Relaxed structures: Sb2TiFeO6

In Sb2TiFeO6, every Fe atom was replaced by Al or Sc. Each began in the structure of Sb2TiFeO6, and the atoms and the lattice relaxed within its symmetry.

Sb2TiFeO6 (Pmm2), spin-polarized, not the ground state, unstable to distortion according to a learned potential, relaxed in PBE (SIESTA):
{"group": "Pmm2", "cell": {"a": 3.696, "b": 7.625, "c": 4.906}, "sites": [["Fe", "1b", 0, 0.5, 0.4853], ["O", "1a", 0, 0, 0.1894], ["O", "1b", 0, 0.5, 0.1067], ["O", "1c", 0.5, 0, 0.6839], ["O", "1d", 0.5, 0.5, 0.6743], ["O", "2g", 0, 0.247, 0.6775], ["Sb", "2h", 0.5, 0.2741, 0.9404], ["Ti", "1a", 0, 0, 0.5406]]}

Sb2TiAlO6 (Pmm2), spin-polarized, unstable to distortion according to a learned potential, relaxed in PBE (SIESTA):
{"group": "Pmm2", "cell": {"a": 3.748, "b": 7.479, "c": 4.554}, "sites": [["Al", "1b", 0, 0.5, 0.5321], ["O", "1a", 0, 0, 0.1359], ["O", "1b", 0, 0.5, 0.1376], ["O", "1c", 0.5, 0, 0.671], ["O", "1d", 0.5, 0.5, 0.6549], ["O", "2g", 0, 0.2594, 0.6668], ["Sb", "2h", 0.5, 0.2642, 0.9638], ["Ti", "1a", 0, 0, 0.5233]]}

Sb2TiScO6 (Pmm2), spin-polarized, unstable to distortion according to a learned potential, relaxed in PBE (SIESTA):
{"group": "Pmm2", "cell": {"a": 3.867, "b": 7.73, "c": 4.722}, "sites": [["O", "1a", 0, 0, 0.1661], ["O", "1b", 0, 0.5, 0.1058], ["O", "1c", 0.5, 0, 0.6745], ["O", "1d", 0.5, 0.5, 0.6748], ["O", "2g", 0, 0.2436, 0.6787], ["Sb", "2h", 0.5, 0.2615, 0.9447], ["Sc", "1b", 0, 0.5, 0.5126], ["Ti", "1a", 0, 0, 0.5352]]}

Sb2TiAlO6 (Pmm2), held on the lattice of Sb2TiFeO6, spin-polarized, relaxed in PBEsol (VASP):
{"group": "Pmm2", "cell": {"a": 3.612, "b": 7.461, "c": 4.827}, "sites": [["Al", "1b", 0, 0.5, 0.521], ["O", "1a", 0, 0, 0.152], ["O", "1b", 0, 0.5, 0.1535], ["O", "1c", 0.5, 0, 0.6882], ["O", "1d", 0.5, 0.5, 0.6669], ["O", "2g", 0, 0.2604, 0.6688], ["Sb", "2h", 0.5, 0.2622, 0.9404], ["Ti", "1a", 0, 0, 0.5161]]}

Sb2TiAlO6 (Pmm2), held on the lattice of Sb2TiFeO6, spin-polarized, relaxed in PBE (SIESTA):
{"group": "Pmm2", "cell": {"a": 3.697, "b": 7.622, "c": 4.903}, "sites": [["Al", "1b", 0, 0.5, 0.5197], ["O", "1a", 0, 0, 0.1636], ["O", "1b", 0, 0.5, 0.1515], ["O", "1c", 0.5, 0, 0.6817], ["O", "1d", 0.5, 0.5, 0.662], ["O", "2g", 0, 0.2606, 0.6633], ["Sb", "2h", 0.5, 0.2653, 0.9447], ["Ti", "1a", 0, 0, 0.5216]]}
